Relaxed structures: Zn2In3AlO8

One point defect at a time was put into Zn2In3AlO8: Al-on-Zn antisite; Al-on-In antisite. The perfect cell has 28 atoms. Its lattice was held, and the atoms relaxed.

Zn2In3AlO8 (R-3m), relaxed in r2SCAN+D3(BJ)-ATM:
{"group": "R-3m", "cell": {"a": 6.188, "c": 14.963}, "sites": [["Al", "3b", 0, 0, 0.5], ["In", "9e", 0, 0.5, 0], ["O", "6c", 0, 0, 0.2559], ["O", "18h", 0.034, 0.517, 0.2436], ["Zn", "6c", 0, 0, 0.1256]]}

A neutral Al-on-Zn antisite in Zn2In3AlO8 (R-3m), 28-atom cell, relaxed in r2SCAN:
28
Lattice="-6.2013 0 0 -3.1007 -5.3705 0 -3.1007 -1.7902 9.9976" pbc="T T T"
O -6.201 -3.58 1.174
O -3.101 -3.551 1.377
O -4.626 -0.91 1.377
O -1.575 -0.91 1.377
Al -9.302 -5.371 1.904
Al -3.101 -1.79 2.574
Zn -6.201 -3.58 3.131
O -6.201 -5.566 3.638
O -7.921 -2.588 3.638
O -4.482 -2.588 3.638
O -9.302 -5.371 3.694
In -10.85 -6.264 5.004
In -7.754 -6.264 5.004
In -9.302 -3.583 5.004
O -3.101 -1.79 6.151
O -7.917 -4.571 6.328
O -4.486 -4.571 6.328
O -6.201 -1.6 6.328
Zn -6.201 -3.58 6.887
Al -9.302 -5.371 7.497
Zn -3.101 -1.79 8.106
O -10.688 -6.171 8.645
O -7.916 -6.171 8.645
O -9.302 -3.77 8.645
O -6.201 -3.58 8.883
In -9.302 -7.149 9.996
In -10.842 -4.481 9.996
In -7.762 -4.481 9.996

A neutral Al-on-Zn antisite in Zn2In3AlO8 (R-3m), 28-atom cell, relaxed in PBEsol:
28
Lattice="-6.1976 0 0 -3.0988 -5.3673 0 -3.0988 -1.7891 10.0046" pbc="T T T"
O -6.198 -3.578 1.178
O -3.099 -3.543 1.382
O -4.618 -0.912 1.382
O -1.58 -0.912 1.382
Al -9.296 -5.367 1.904
Al -3.099 -1.789 2.566
Zn -6.198 -3.578 3.134
O -6.198 -5.555 3.641
O -7.909 -2.59 3.641
O -4.486 -2.59 3.641
O -9.296 -5.367 3.7
In -10.844 -6.261 5.007
In -7.749 -6.261 5.007
In -9.296 -3.58 5.007
O -3.099 -1.789 6.162
O -7.907 -4.565 6.335
O -4.489 -4.565 6.335
O -6.198 -1.605 6.335
Zn -6.198 -3.578 6.887
Al -9.296 -5.367 7.501
Zn -3.099 -1.789 8.115
O -10.687 -6.17 8.65
O -7.905 -6.17 8.65
O -9.296 -3.761 8.65
O -6.198 -3.578 8.881
In -9.296 -7.146 10.001
In -10.836 -4.478 10.001
In -7.756 -4.478 10.001

A neutral Al-on-Zn antisite in Zn2In3AlO8 (R-3m), 28-atom cell, relaxed in r2SCAN+D3(BJ)-ATM:
28
Lattice="-6.1877 0 0 -3.0939 -5.3587 0 -3.0939 -1.7862 9.9754" pbc="T T T"
O -6.188 -3.572 1.174
O -3.094 -3.543 1.375
O -4.615 -0.908 1.375
O -1.572 -0.908 1.375
Al -9.282 -5.359 1.898
Al -3.094 -1.786 2.566
Zn -6.188 -3.572 3.128
O -6.188 -5.552 3.629
O -7.902 -2.583 3.629
O -4.473 -2.583 3.629
O -9.282 -5.359 3.685
In -10.826 -6.25 4.992
In -7.737 -6.25 4.992
In -9.282 -3.575 4.992
O -3.094 -1.786 6.14
O -7.898 -4.56 6.315
O -4.478 -4.56 6.315
O -6.188 -1.598 6.315
Zn -6.188 -3.572 6.869
Al -9.282 -5.359 7.48
Zn -3.094 -1.786 8.091
O -10.666 -6.158 8.625
O -7.897 -6.158 8.625
O -9.282 -3.76 8.625
O -6.188 -3.572 8.86
In -9.282 -7.134 9.973
In -10.819 -4.471 9.973
In -7.744 -4.471 9.973

A neutral Al-on-In antisite in Zn2In3AlO8 (R-3m), 28-atom cell, relaxed in r2SCAN:
{"group": "C2/m", "cell": {"a": 10.741, "b": 6.201, "c": 10.619, "beta": 109.7}, "sites": [["Al", "2c", 0, 0, 0.5], ["Al", "4i", 0.2411, 0, 0.7451], ["In", "2b", 0, 0.5, 0], ["In", "4e", 0.25, 0.25, 0], ["In", "4f", 0.25, 0.25, 0.5], ["O", "4i", 0.1154, 0, 0.3935], ["O", "4i", 0.1263, 0.5, 0.882], ["O", "4i", 0.1378, 0, 0.8649], ["O", "4i", 0.1438, 0.5, 0.3659], ["O", "8j", 0.1216, 0.2124, 0.6216], ["O", "8j", 0.1404, 0.2749, 0.138], ["Zn", "4i", 0.0572, 0.5, 0.6836], ["Zn", "4i", 0.0641, 0, 0.1961]]}

A neutral Al-on-In antisite in Zn2In3AlO8 (R-3m), 28-atom cell, relaxed in PBEsol:
{"group": "C2/m", "cell": {"a": 10.735, "b": 6.198, "c": 10.625, "beta": 109.68}, "sites": [["Al", "2c", 0, 0, 0.5], ["Al", "4i", 0.2413, 0, 0.7453], ["In", "2b", 0, 0.5, 0], ["In", "4e", 0.25, 0.25, 0], ["In", "4f", 0.25, 0.25, 0.5], ["O", "4i", 0.1153, 0, 0.393], ["O", "4i", 0.1262, 0.5, 0.8814], ["O", "4i", 0.1372, 0, 0.8647], ["O", "4i", 0.1431, 0.5, 0.3656], ["O", "8j", 0.1214, 0.2131, 0.6218], ["O", "8j", 0.1402, 0.2744, 0.1383], ["Zn", "4i", 0.0575, 0.5, 0.6833], ["Zn", "4i", 0.0643, 0, 0.1959]]}

A neutral Al-on-In antisite in Zn2In3AlO8 (R-3m), 28-atom cell, relaxed in r2SCAN+D3(BJ)-ATM:
{"group": "C2/m", "cell": {"a": 10.717, "b": 6.188, "c": 10.596, "beta": 109.7}, "sites": [["Al", "2c", 0, 0, 0.5], ["Al", "4i", 0.2411, 0, 0.7451], ["In", "2b", 0, 0.5, 0], ["In", "4e", 0.25, 0.25, 0], ["In", "4f", 0.25, 0.25, 0.5], ["O", "4i", 0.1153, 0, 0.3934], ["O", "4i", 0.1262, 0.5, 0.8817], ["O", "4i", 0.1376, 0, 0.8648], ["O", "4i", 0.1436, 0.5, 0.3657], ["O", "8j", 0.1215, 0.2126, 0.6216], ["O", "8j", 0.1404, 0.2747, 0.1382], ["Zn", "4i", 0.0572, 0.5, 0.6833], ["Zn", "4i", 0.0642, 0, 0.196]]}
